Relaxed structures: BiInF6

In BiInF6, every In atom was replaced by Sc, Ga or Tl. Each began in the structure of BiInF6, and the atoms and the lattice relaxed within its symmetry.

BiInF6 (R-3), relaxed in HSE06 (VASP):
{"group": "R-3", "cell": {"a": 6.034, "c": 15.04}, "sites": [["Bi", "3a", 0, 0, 0], ["F", "18f", 0.0142, 0.5624, 0.2466], ["In", "3b", 0, 0, 0.5]]}

BiScF6 (R-3), relaxed in HSE06 (VASP):
{"group": "R-3", "cell": {"a": 6.061, "c": 14.847}, "sites": [["Bi", "3a", 0, 0, 0], ["F", "18f", 0.0186, 0.4958, 0.2454], ["Sc", "3b", 0, 0, 0.5]]}

BiGaF6 (R-3), relaxed in LDA (VASP):
{"group": "R-3", "cell": {"a": 5.064, "c": 14.449}, "sites": [["Bi", "3a", 0, 0, 0], ["F", "18f", 0.0181, 0.7079, 0.4238], ["Ga", "3b", 0, 0, 0.5]]}

BiGaF6 (R-3), relaxed in HSE06 (VASP):
{"group": "R-3", "cell": {"a": 5.606, "c": 14.43}, "sites": [["Bi", "3a", 0, 0, 0], ["F", "18f", 0.0327, 0.6104, 0.2428], ["Ga", "3b", 0, 0, 0.5]]}

BiTlF6 (R-3), relaxed in PBEsol (our DFT code):
{"group": "R-3", "cell": {"a": 5.906, "c": 15.378}, "sites": [["Bi", "3a", 0, 0, 0], ["F", "18f", 0.0069, 0.6032, 0.2488], ["Tl", "3b", 0, 0, 0.5]]}

BiTlF6 (R-3), relaxed in r2SCAN (our DFT code) (doubtful: it relaxed to a cell whose proportions differ from the given one's by over 8%):
{"group": "R-3", "cell": {"a": 5.506, "c": 15.948}, "sites": [["Bi", "3a", 0, 0, 0], ["F", "18f", 0.0095, 0.3613, 0.2486], ["Tl", "3b", 0, 0, 0.5]]}

BiTlF6 (R-3), relaxed in HSE06 (VASP):
{"group": "R-3", "cell": {"a": 6.163, "c": 15.302}, "sites": [["Bi", "3a", 0, 0, 0], ["F", "18f", 0.0069, 0.4547, 0.2484], ["Tl", "3b", 0, 0, 0.5]]}

BiGaF6 (R-3), held on the lattice of BiInF6, relaxed in PBEsol (our DFT code):
{"group": "R-3", "cell": {"a": 5.831, "c": 15.047}, "sites": [["Bi", "3a", 0, 0, 0], ["F", "18f", 0.0259, 0.5134, 0.2415], ["Ga", "3b", 0, 0, 0.5]]}

BiGaF6 (R-3), held on the lattice of BiInF6, relaxed in HSE06 (VASP):
{"group": "R-3", "cell": {"a": 6.026, "c": 15.037}, "sites": [["Bi", "3a", 0, 0, 0], ["F", "18f", 0.0292, 0.5142, 0.2421], ["Ga", "3b", 0, 0, 0.5]]}
